Relaxed structures: Ge6Se5Te

Biaxial strain was applied to Ge6Se5Te in the (010) plane. Positive strain is tensile. Indices refer to the conventional cell of the ordered crystal (C2/m). On the cubic axes of the simpler crystal in which Se and Te aren't told apart, (010) is of the type {110}. The atoms and the rest of the lattice relaxed, so that the only stress is the imposed one.

Ge6Se5Te (C2/m), unstable to distortion according to a learned potential, relaxed in PBEsol (Quantum ESPRESSO):
{"group": "C2/m", "cell": {"a": 13.159, "b": 3.976, "c": 11.247, "beta": 115.17}, "sites": [["Ge", "4i", 0.0026, 0.5, 0.7584], ["Ge", "4i", 0.1664, 0, 0.0852], ["Ge", "4i", 0.1769, 0, 0.593], ["Se", "2b", 0, 0.5, 0], ["Se", "4i", 0.1594, 0, 0.3277], ["Se", "4i", 0.1702, 0, 0.8335], ["Te", "2d", 0, 0.5, 0.5]]}

Ge6Se5Te (C2/m), -1% biaxial strain in the (010) plane, relaxed in r2SCAN (VASP):
{"group": "C2/m", "cell": {"a": 13.162, "b": 4.048, "c": 11.435, "beta": 114.69}, "sites": [["Ge", "4i", 0.0012, 0.5, 0.7591], ["Ge", "4i", 0.1651, 0, 0.093], ["Ge", "4i", 0.1752, 0, 0.6043], ["Se", "2b", 0, 0.5, 0], ["Se", "4i", 0.1565, 0, 0.3182], ["Se", "4i", 0.171, 0, 0.8282], ["Te", "2d", 0, 0.5, 0.5]]}

Ge6Se5Te (C2/m), -1% biaxial strain in the (010) plane, relaxed in PBEsol (Quantum ESPRESSO):
{"group": "C2/m", "cell": {"a": 13.028, "b": 3.997, "c": 11.134, "beta": 115.17}, "sites": [["Ge", "4i", 0.0027, 0.5, 0.7584], ["Ge", "4i", 0.1666, 0, 0.084], ["Ge", "4i", 0.1768, 0, 0.591], ["Se", "2b", 0, 0.5, 0], ["Se", "4i", 0.1594, 0, 0.3286], ["Se", "4i", 0.17, 0, 0.834], ["Te", "2d", 0, 0.5, 0.5]]}

Ge6Se5Te (C2/m), -2% biaxial strain in the (010) plane, relaxed in r2SCAN (VASP):
{"group": "C2/m", "cell": {"a": 13.029, "b": 4.063, "c": 11.319, "beta": 114.69}, "sites": [["Ge", "4i", 0.0016, 0.5, 0.7589], ["Ge", "4i", 0.1655, 0, 0.0917], ["Ge", "4i", 0.1757, 0, 0.6018], ["Se", "2b", 0, 0.5, 0], ["Se", "4i", 0.1571, 0, 0.3205], ["Se", "4i", 0.1709, 0, 0.8293], ["Te", "2d", 0, 0.5, 0.5]]}

Ge6Se5Te (C2/m), -2% biaxial strain in the (010) plane, relaxed in PBEsol (Quantum ESPRESSO):
{"group": "C2/m", "cell": {"a": 12.896, "b": 4.019, "c": 11.022, "beta": 115.17}, "sites": [["Ge", "4i", 0.0029, 0.5, 0.7586], ["Ge", "4i", 0.1666, 0, 0.0836], ["Ge", "4i", 0.1769, 0, 0.5902], ["Se", "2b", 0, 0.5, 0], ["Se", "4i", 0.1592, 0, 0.3288], ["Se", "4i", 0.17, 0, 0.8342], ["Te", "2d", 0, 0.5, 0.5]]}

Ge6Se5Te (C2/m), -3% biaxial strain in the (010) plane, relaxed in r2SCAN (VASP) (doubtful):
{"group": "C2/m", "cell": {"a": 12.896, "b": 4.079, "c": 11.204, "beta": 114.69}, "sites": [["Ge", "4i", 0.0019, 0.5, 0.7588], ["Ge", "4i", 0.1659, 0, 0.0899], ["Ge", "4i", 0.176, 0, 0.5989], ["Se", "2b", 0, 0.5, 0], ["Se", "4i", 0.1577, 0, 0.3228], ["Se", "4i", 0.1707, 0, 0.8307], ["Te", "2d", 0, 0.5, 0.5]]}

Ge6Se5Te (C2/m), -3% biaxial strain in the (010) plane, relaxed in PBEsol (Quantum ESPRESSO):
{"group": "C2/m", "cell": {"a": 12.764, "b": 4.043, "c": 10.909, "beta": 115.17}, "sites": [["Ge", "4i", 0.0031, 0.5, 0.7588], ["Ge", "4i", 0.1666, 0, 0.0834], ["Ge", "4i", 0.177, 0, 0.5897], ["Se", "2b", 0, 0.5, 0], ["Se", "4i", 0.1589, 0, 0.3289], ["Se", "4i", 0.1701, 0, 0.8343], ["Te", "2d", 0, 0.5, 0.5]]}

Ge6Se5Te (C2/m), -3% biaxial strain in the (010) plane, other dimensions held, relaxed in r2SCAN (VASP):
{"group": "C2/m", "cell": {"a": 12.896, "b": 4.035, "c": 11.204, "beta": 114.69}, "sites": [["Ge", "4i", 0.0021, 0.5, 0.7586], ["Ge", "4i", 0.1659, 0, 0.089], ["Ge", "4i", 0.1763, 0, 0.5981], ["Se", "2b", 0, 0.5, 0], ["Se", "4i", 0.158, 0, 0.3235], ["Se", "4i", 0.1706, 0, 0.8311], ["Te", "2d", 0, 0.5, 0.5]]}

Ge6Se5Te (C2/m), -3% biaxial strain in the (010) plane, other dimensions held, relaxed in PBEsol (Quantum ESPRESSO):
{"group": "C2/m", "cell": {"a": 12.764, "b": 3.976, "c": 10.909, "beta": 115.17}, "sites": [["Ge", "4i", 0.0034, 0.5, 0.7588], ["Ge", "4i", 0.1664, 0, 0.0833], ["Ge", "4i", 0.1773, 0, 0.5898], ["Se", "2b", 0, 0.5, 0], ["Se", "4i", 0.1588, 0, 0.3289], ["Se", "4i", 0.1701, 0, 0.8344], ["Te", "2d", 0, 0.5, 0.5]]}
